Relaxed structures: MgCdZnO3

In MgCdZnO3, one Cd atom in 4 was replaced by Cu, Ga or Au. All runs used one cell of 24 atoms, in which the atoms and the lattice relaxed.

Cu substituting for Cd in MgCdZnO3 (P21/m), 1 in 4, spin-polarized, relaxed in r2SCAN (VASP):
24
Lattice="0.0746 -6.1646 0.0703 5.4368 -3.1479 0.073 0.0889 -3.1696 7.62" pbc="T T T"
Zn 1.38 -2.351 0.08
O 4.882 -5.493 1.242
O 2.318 -3.845 1.218
O 4.958 -8.564 1.272
O 2.436 -7.016 1.403
Mg 3.267 -8.52 2.563
Cd 0.512 -6.989 2.631
Mg 3.222 -5.453 2.604
Cd 0.508 -3.891 2.586
O 3.861 -3.826 3.701
O 4.04 -6.904 3.906
O 1.617 -5.462 3.948
O 1.456 -8.538 4.129
Cd 5.085 -8.602 5.194
Mg 2.388 -7.005 5.195
Cu 5.065 -5.517 5.188
Mg 2.357 -3.932 5.15
O 3.387 -5.487 6.296
O 0.621 -7.132 6.407
O 3.218 -8.554 6.462
O 0.745 -4.046 6.539
Zn 4.205 -7.09 7.638
Zn 4.197 -10.185 7.691
Zn 1.501 -8.586 7.663

Cu substituting for Cd in MgCdZnO3 (P21/m), 1 in 4, spin-polarized, relaxed in PBEsol (VASP):
24
Lattice="0.0745 -6.1654 0.0717 5.4287 -3.1484 0.0729 0.0878 -3.1717 7.6208" pbc="T T T"
Zn 1.367 -2.356 0.097
O 4.878 -5.494 1.24
O 2.31 -3.838 1.207
O 4.96 -8.565 1.267
O 2.429 -7.009 1.401
Mg 3.262 -8.512 2.559
Cd 0.509 -6.992 2.641
Mg 3.22 -5.449 2.598
Cd 0.51 -3.895 2.592
O 3.85 -3.816 3.696
O 4.038 -6.899 3.909
O 1.613 -5.464 3.949
O 1.452 -8.541 4.132
Cd 5.075 -8.603 5.193
Mg 2.382 -7.006 5.205
Cu 5.057 -5.517 5.178
Mg 2.354 -3.934 5.158
O 3.395 -5.491 6.297
O 0.609 -7.145 6.404
O 3.214 -8.557 6.472
O 0.752 -4.068 6.549
Zn 4.202 -7.094 7.63
Zn 4.191 -10.191 7.686
Zn 1.487 -8.595 7.672

Ga substituting for Cd in MgCdZnO3 (P21/m), 1 in 4, relaxed in r2SCAN (VASP):
24
Lattice="0 -6.2242 0 5.4657 -3.1121 -0.0433 -0.0611 -3.1121 7.5679" pbc="T T T"
Zn 4.059 -6.998 -0.031
Zn 4.059 -3.895 -0.031
Zn 1.376 -2.334 0.054
O 4.953 -5.446 1.027
O 4.829 -8.558 1.164
O 2.351 -6.999 1.218
O 2.351 -3.894 1.218
Mg 3.148 -8.558 2.44
Cd 0.439 -7.008 2.533
Mg 3.137 -5.446 2.495
Cd 0.439 -3.884 2.533
O 1.598 -8.558 3.816
O 4 -6.843 3.812
O 4 -4.05 3.812
O 1.533 -5.446 3.864
Cd 4.982 -8.558 5.044
Mg 2.231 -7.031 5.052
Ga 4.833 -5.446 5.102
Mg 2.231 -3.861 5.052
O 0.409 -7.189 6.235
O 3.161 -5.446 6.223
O 0.409 -3.703 6.235
O 3.048 -8.558 6.307
Zn 1.337 -8.558 7.548

Ga substituting for Cd in MgCdZnO3 (P21/m), 1 in 4, relaxed in PBEsol (VASP):
24
Lattice="0 -6.2631 0 5.3961 -3.1315 0.018 0.0247 -3.1315 7.5792" pbc="T T T"
Zn 1.346 -5.48 0.01
Zn 1.431 -2.349 0.091
O 4.942 -5.48 1.069
O 4.838 -8.612 1.189
O 2.369 -7.055 1.259
O 2.369 -3.905 1.259
Mg 3.149 -8.612 2.497
Cd 0.465 -7.042 2.529
Mg 3.143 -5.48 2.512
Cd 0.465 -3.919 2.529
O 1.492 -8.612 3.917
O 3.972 -6.902 3.85
O 1.543 -5.48 3.886
O 3.972 -4.059 3.85
Cd 4.965 -8.612 5.103
Mg 2.25 -7.055 5.11
Ga 4.903 -5.48 5.11
Mg 2.25 -3.905 5.11
O 0.422 -7.233 6.26
O 3.145 -5.48 6.277
O 0.422 -3.728 6.26
O 3.05 -8.612 6.363
Zn 4.074 -10.168 7.564
Zn 4.074 -7.056 7.564

Au substituting for Cd in MgCdZnO3 (P21/m), 1 in 4, relaxed in r2SCAN (VASP):
24
Lattice="0 -6.2115 0 5.46 -3.1057 0.1026 0.1414 -3.1057 7.6507" pbc="T T T"
Zn 1.429 -2.329 0.087
O 4.904 -8.541 1.194
O 2.339 -7.017 1.295
O 4.865 -5.435 1.302
O 2.339 -3.853 1.295
Mg 3.192 -8.541 2.505
Cd 0.443 -6.982 2.564
Mg 3.188 -5.435 2.592
Cd 0.443 -3.889 2.564
O 3.885 -7.065 3.727
O 3.885 -3.805 3.727
O 1.578 -5.435 3.936
O 1.519 -8.541 4.048
Cd 5.105 -8.541 5.208
Mg 2.404 -6.979 5.177
Au 5.142 -5.435 5.215
Mg 2.404 -3.891 5.177
O 3.362 -5.435 6.345
O 3.276 -8.541 6.479
O 0.807 -6.904 6.571
O 0.807 -3.966 6.571
Zn 4.259 -10.067 7.724
Zn 1.525 -8.541 7.664
Zn 4.259 -7.014 7.724

Au substituting for Cd in MgCdZnO3 (P21/m), 1 in 4, relaxed in PBEsol (VASP):
24
Lattice="0 -6.2125 0 5.4404 -3.1063 0.1001 0.1375 -3.1063 7.6511" pbc="T T T"
Zn 1.397 -2.33 0.113
O 4.897 -8.542 1.185
O 2.329 -7.018 1.286
O 4.859 -5.436 1.296
O 2.329 -3.854 1.286
Mg 3.184 -8.542 2.491
Cd 0.443 -6.98 2.571
Mg 3.181 -5.436 2.583
Cd 0.443 -3.891 2.571
O 3.872 -7.068 3.727
O 3.872 -3.804 3.727
O 1.573 -5.436 3.937
O 1.507 -8.542 4.055
Cd 5.08 -8.542 5.199
Mg 2.392 -6.979 5.187
Au 5.127 -5.436 5.207
Mg 2.392 -3.893 5.187
O 3.369 -5.436 6.342
O 3.258 -8.542 6.486
O 0.788 -6.899 6.574
O 0.788 -3.973 6.574
Zn 4.246 -10.072 7.704
Zn 1.501 -8.542 7.672
Zn 4.246 -7.013 7.704
